Computed properties of Mg2Mn2SeTe3 (P-4m2)

Mg2Mn2SeTe3 was built from Cd2Zn2SeTe3 (P-4m2; itself made from ZnTe by substitution) by replacing Cd by Mg, then replacing Zn by Mn.

Method
The geometry is from HSE06 (our DFT code, 420 eV cutoff) under symmetry constraints. Single-point runs followed with optB88-vdW+SOC (VASP). Values from r2SCAN (our DFT code) follow a separate relaxation.

Computing times, on virtual CPUs of a shared AMD EPYC server
Method | k-points | One run
HSE06 (our DFT code) | 5×5×2 | 1.7 min on 4 CPUs
r2SCAN (our DFT code) | 6×6×2 | 1.9 min on 1 CPU
optB88-vdW+SOC (VASP) | 6×6×2 | not given
r2SCAN+rVV10 (our DFT code) | 6×6×2 | 71 s on 1 CPU
r2SCANh (VASP) | 3×3×1 | not given
PBEsol+DMFT (w2dynamics) | 8×8×4 | not given
One run is the wall time to compute the 8-atom cell from scratch, at fixed geometry with those k-points, plus any analysis of its bands, orbitals and charges, which differs between methods. Semilocal runs correct the energies, forces and stresses of HSE06 (our DFT code) for a coarse k-mesh, and a single run's time leaves them out. DMFT's k-points and times are for primitive cells, which can have fewer atoms, and one run covers its bands and all the iterations of its loop.

The formation energy's elemental references include antiferromagnetic fcc Mn. The HSE06 k-mesh is coarse, which can put its gap about 0.05 eV off. Bulk Mg2Mn2SeTe3 was computed with parallel spins. At its relaxed geometry under PBEsol, the lower of two antiparallel starts ends about 170 meV per magnetic atom lower, so the moment, gap and stability given are not the ground state's.

Structure
The crystal is tetragonal (P-4m2). Its primitive cell in fractional coordinates:
a, b, c = 4.481, 4.481, 12.559 Å; α, β, γ = 90°, 90°, 90°
Mn 0 0.5 0.6073
Mn 0.5 0 0.3927
Se 0 0 0.5
Mg 0.5 0 0.8681
Mg 0 0.5 0.1319
Te 0.5 0.5 0.7362
Te 0 0 0
Te 0.5 0.5 0.2638

Stability
At 0 K, HSE06 finds no imaginary vibration at the zone centre.

Properties
Band gap (eV): HSE06 gives 2.19, r2SCAN gives 1.16, optB88-vdW+SOC gives 0.21
Formation energy (eV/atom): HSE06 gives −0.947, r2SCAN gives −0.887
Spin moment per atom (μB): HSE06 gives 1.25, r2SCAN gives 1.25, optB88-vdW+SOC gives 1.25
Volume per atom (Å³): HSE06 gives 31.52, r2SCAN gives 31.20
Harmonic-mean electron mass (m_e): r2SCAN gives 1.815

Local-orbital LDA in the program CP2K disagrees on the formation energy, giving −0.405 eV/atom. PBEsol in our DFT code disagrees on the formation energy, giving −0.409 eV/atom. Dynamical mean-field theory (PBEsol+DMFT in w2dynamics; U = 6 eV and J = 0.76 eV on Mn d; a static U of 3 eV on Se p and 2 eV on Te p) describes the paramagnet at 600 K. Such results depend on U and J, and a gap is typically 0.6 eV off. The paramagnet is an insulator, whose gap is set by a wide band with few states. It has a gap of about 2.3 eV and unscreened d moments of up to 4.8 μB.